Crystal record: HfZrCAs (P3m1)

HfZrCAs was derived from HfZrCN (P3m1; itself made from ZrN by substitution) by replacing N by As.

The geometry is from PBEsol (our DFT code, 420 eV cutoff) under symmetry constraints. Values from the machine-learned potential SevenNet-l3i5 follow a separate relaxation.

Computing times, on virtual CPUs of a shared Intel Xeon (Granite Rapids) server
Method | k-points | Work | Runs | Total CPU time
PBEsol (our DFT code) | 13×13×7 or 15×15×8 | 4 cells of 4 atoms, relaxed, some with phonons, elastic constants, plasma energy and resistivity | 143 | 11 h
r2SCAN (our DFT code) | 13×13×7 or 15×15×8 | 2 cells of 4 atoms, relaxed, with phonons, plasma energy and resistivity | 44 | 15 h
SevenNet-l3i5 | n/a | 4 cells of 4 atoms, relaxed, some with phonons and elastic constants | 124 | 2.6 min
This crystal was computed as one of a series. A total includes any relaxation, mostly from another method's geometry, and further runs for band edges, spin states, other properties or references, whose cells and meshes can differ.

The formation energy's elemental references include diamond-cubic C. The plasma energy is the unscreened one, from the bands' slopes on the Fermi surface, which was sampled on a fine grid of its own, and not on the k-mesh. It is not the plasmon's energy, which is shifted by transitions between bands. Among metals that have been measured, Drude fits to optical data mostly come within 10% of such values for simple and noble metals. They are up to about 40% lower for transition metals and their compounds, and lower still for strongly correlated ones. The mean over directions is a root mean square, and can be far from the value in any one direction: here the values in the basal plane and along c differ by a factor of up to 1.6. Spin-orbit coupling can matter with Hf: in tests on metals with 5d elements, it lowered the plasma energy by 5% typically and 17% at most.

The crystal is trigonal (P3m1). Its primitive cell in POSCAR format:
HfZrCAs
1.0
3.3966 0 0
-1.6983 2.9415 0
0 0 6.3206
C As Zr Hf
1 1 1 1
Direct
0 0 0.9967
0 0 0.5022
0.3333 0.6667 0.1969
0.6667 0.3333 0.8042

Property | Method and value
Formation energy (eV/atom) | PBEsol gives −0.872, SevenNet-l3i5 gives −0.929
Volume per atom (Å³) | PBEsol gives 15.79, SevenNet-l3i5 gives 16.40
Drude plasma energy (mean over directions), in eV | PBEsol gives 3.59

It has no band gap in PBEsol, and the states at the Fermi level are mainly Zr d, As p and Hf d.

At 0 K, PBEsol in the program VASP finds no imaginary vibration at the zone centre.